Relaxed structures: LuGaO3

In LuGaO3, every Lu atom was replaced by Sc, Y, Gd or Bi. Each began in the structure of LuGaO3, and the atoms and the lattice relaxed within its symmetry.

LuGaO3 (C2/m), unstable to distortion according to a learned potential, relaxed in PBE (VASP):
{"group": "C2/m", "cell": {"a": 11.428, "b": 3.248, "c": 7.001, "beta": 105.15}, "sites": [["Ga", "4i", 0.1584, 0.5, 0.3532], ["Lu", "4i", 0.1297, 0, 0.8317], ["O", "4i", 0.0034, 0.5, 0.7842], ["O", "4i", 0.1615, 0, 0.5241], ["O", "4i", 0.2182, 0, 0.1552]]}

ScGaO3 (C2/m), unstable to distortion according to a learned potential, relaxed in PBE (VASP):
{"group": "C2/m", "cell": {"a": 11.195, "b": 3.113, "c": 6.789, "beta": 105.42}, "sites": [["Ga", "4i", 0.1537, 0.5, 0.3443], ["O", "4i", 0.0158, 0.5, 0.7903], ["O", "4i", 0.1581, 0, 0.5263], ["O", "4i", 0.2119, 0, 0.1495], ["Sc", "4i", 0.1335, 0, 0.8293]]}

YGaO3 (C2/m), unstable to distortion according to a learned potential, relaxed in PBE (VASP):
{"group": "C2/m", "cell": {"a": 11.479, "b": 3.303, "c": 7.072, "beta": 104.89}, "sites": [["Ga", "4i", 0.1602, 0.5, 0.3575], ["O", "4i", 0.0013, 0.5, 0.2169], ["O", "4i", 0.1624, 0, 0.5232], ["O", "4i", 0.2224, 0, 0.1565], ["Y", "4i", 0.1279, 0, 0.8342]]}

BiGaO3 (C2/m), relaxed in PBE (VASP):
{"group": "C2/m", "cell": {"a": 12.397, "b": 3.239, "c": 7.172, "beta": 105.94}, "sites": [["Bi", "4i", 0.1186, 0, 0.8226], ["Ga", "4i", 0.1677, 0.5, 0.3427], ["O", "4i", 0.0061, 0.5, 0.2267], ["O", "4i", 0.1654, 0, 0.5201], ["O", "4i", 0.197, 0, 0.1688]]}

ScGaO3 (C2/m), held on the lattice of LuGaO3, relaxed in PBE (VASP):
{"group": "C2/m", "cell": {"a": 11.428, "b": 3.248, "c": 7.001, "beta": 105.15}, "sites": [["Ga", "4i", 0.1491, 0.5, 0.3595], ["O", "4i", 0.0169, 0.5, 0.7782], ["O", "4i", 0.164, 0, 0.5302], ["O", "4i", 0.2168, 0, 0.1438], ["Sc", "4i", 0.1384, 0, 0.8347]]}
